Relaxed structures: MgZnTe2

In MgZnTe2, a fraction x of the Mg atoms was replaced by Cd. Every composition used one cell of 8 atoms with 2 of these sites, and the atoms and the lattice relaxed.

MgZnTe2 (I-42d), relaxed in LDA (CP2K):
{"group": "I-42d", "cell": {"a": 6.246, "c": 12.344}, "sites": [["Mg", "4a", 0, 0, 0], ["Te", "8d", 0.2283, 0.75, 0.625], ["Zn", "4b", 0, 0, 0.5]]}

CdZnTe2 (I-42d), relaxed in LDA (CP2K):
{"group": "I-42d", "cell": {"a": 6.252, "c": 12.386}, "sites": [["Cd", "4a", 0, 0, 0], ["Te", "8d", 0.2255, 0.25, 0.625], ["Zn", "4b", 0, 0, 0.5]]}
